Relaxed structures: GaAl7P4As4

The amount of Pb in GaAl7P4As4 was varied, by putting it in place of one Al atom (site 3 of 7) in cells of 32 and 16 atoms. In each cell the atoms and the lattice relaxed.

GaAl7P4As4 (Cm), relaxed in PBEsol:
{"group": "Cm", "cell": {"a": 17.141, "b": 3.94, "c": 13.063, "beta": 128.5}, "sites": [["Al", "2a", 0.0052, 0, 0.0068], ["Al", "2a", 0.1237, 0, 0.3764], ["Al", "2a", 0.1265, 0.5, 0.8734], ["Al", "2a", 0.2478, 0.5, 0.2558], ["Al", "2a", 0.2523, 0, 0.7442], ["Al", "2a", 0.3785, 0, 0.1317], ["Al", "2a", 0.4945, 0, 0.4933], ["As", "2a", 0.0301, 0, 0.8415], ["As", "2a", 0.1558, 0.5, 0.7128], ["As", "2a", 0.2813, 0.5, 0.0988], ["As", "2a", 0.4074, 0, 0.9704], ["Ga", "2a", 0.3717, 0.5, 0.6185], ["P", "2a", 0.0325, 0.5, 0.3463], ["P", "2a", 0.1567, 0, 0.2244], ["P", "2a", 0.2812, 0, 0.5888], ["P", "2a", 0.4047, 0.5, 0.4669]]}

Pb substituting for Al (site 3 of 7) in GaAl7P4As4 (Cm), 7.14% Pb, relaxed in r2SCAN:
32
Lattice="-0.0013 -7.9703 0.003 8.6726 -1.9912 -0.004 0.4511 1.9887 10.2883" pbc="T T T"
As 1.343 -5.978 0.29
As 1.332 -1.992 0.323
Al 5.458 -7.963 1.248
Al 5.448 -3.991 1.283
As 6.845 -5.976 1.622
As 6.836 -1.993 1.619
Al 2.169 -5.957 2.602
Al 2.229 -2.014 2.599
As 3.539 -7.957 2.745
As 3.622 -4 2.928
Ga 7.822 -5.931 3.889
Ga 7.825 -2.036 3.887
P 0.412 -5.976 4.224
P 0.508 -1.995 4.209
Pb 4.671 -7.969 5.243
Al 4.569 -3.989 5.195
P 6.112 -5.724 5.508
P 6.114 -2.251 5.509
Al 1.327 -5.958 6.442
Al 1.348 -2.019 6.451
P 2.715 -3.992 6.725
P 2.519 0.001 6.875
Al 6.918 -5.941 7.703
Al 6.948 -2.036 7.701
P 8.188 -7.958 7.995
P 8.253 -4.005 8.051
Al 3.625 -3.984 8.934
Al 3.599 -0.004 8.976
As 5.016 -5.982 9.245
As 5.029 -1.992 9.262
Al 9.077 -7.971 10.218
Al 9.104 -3.989 10.243

Pb substituting for Al (site 3 of 7) in GaAl7P4As4 (Cm), 7.14% Pb, relaxed in PBEsol:
32
Lattice="-0.0001 -7.9498 0.005 8.6387 -1.9873 -0.0046 0.4477 1.9809 10.2565" pbc="T T T"
As 1.343 -5.973 0.298
As 1.338 -1.977 0.318
Al 5.437 -7.944 1.252
Al 5.421 -3.982 1.275
As 6.819 -5.959 1.616
As 6.805 -1.992 1.616
Al 2.141 -5.943 2.614
Al 2.211 -2.007 2.598
As 3.537 -7.931 2.785
As 3.594 -3.993 2.911
Ga 7.782 -5.921 3.873
Ga 7.785 -2.033 3.87
P 0.385 -5.963 4.223
P 0.486 -1.99 4.2
Pb 4.703 -7.95 5.238
Al 4.501 -3.981 5.177
P 6.069 -5.692 5.491
P 6.068 -2.265 5.49
Al 1.33 -5.946 6.413
Al 1.352 -2.013 6.421
P 2.688 -3.985 6.716
P 2.558 0.002 6.813
Al 6.909 -5.926 7.683
Al 6.923 -2.036 7.682
P 8.163 -7.947 7.959
P 8.236 -3.989 8.019
Al 3.612 -3.98 8.909
Al 3.599 -0.009 8.94
As 5.005 -5.97 9.219
As 5.011 -1.994 9.228
Al 9.034 -7.956 10.181
Al 9.079 -3.982 10.215

Pb substituting for Al (site 3 of 7) in GaAl7P4As4 (Cm), 14.3% Pb, relaxed in r2SCAN:
16
Lattice="-0.0004 -3.9854 0.0001 -8.843 1.9918 0.0592 -0.3946 1.993 -10.355" pbc="T T T"
As -7.889 1.992 -9.979
Al -3.652 0 -9.116
As -2.253 1.992 -8.73
Al -6.979 1.992 -7.712
As -5.58 -0.001 -7.603
Ga -1.179 -1.992 -6.492
P -8.713 1.992 -6.077
Pb -4.586 0.002 -5.031
P -2.825 -1.991 -4.818
Al -8.032 1.991 -3.762
P -6.808 -0.002 -3.343
Al -2.227 -1.993 -2.549
P -0.962 0 -2.215
Al -5.665 -0.001 -1.271
As -4.21 -1.994 -1.056
Al -0.033 0 -0.039

Pb substituting for Al (site 3 of 7) in GaAl7P4As4 (Cm), 14.3% Pb, relaxed in PBEsol:
16
Lattice="-0.0005 -3.9812 0.0002 -8.8265 1.9895 0.0655 -0.3862 1.991 -10.3203" pbc="T T T"
As -7.86 1.99 -9.936
Al -3.638 0 -9.085
As -2.242 1.99 -8.703
Al -6.959 1.99 -7.665
As -5.556 -0.001 -7.559
Ga -1.174 -1.99 -6.475
P -8.705 1.99 -6.051
Pb -4.571 0.002 -4.995
P -2.82 -1.989 -4.805
Al -8.021 1.989 -3.749
P -6.794 -0.002 -3.34
Al -2.219 -1.991 -2.538
P -0.959 0 -2.21
Al -5.654 -0.001 -1.266
As -4.203 -1.992 -1.056
Al -0.028 0 -0.04
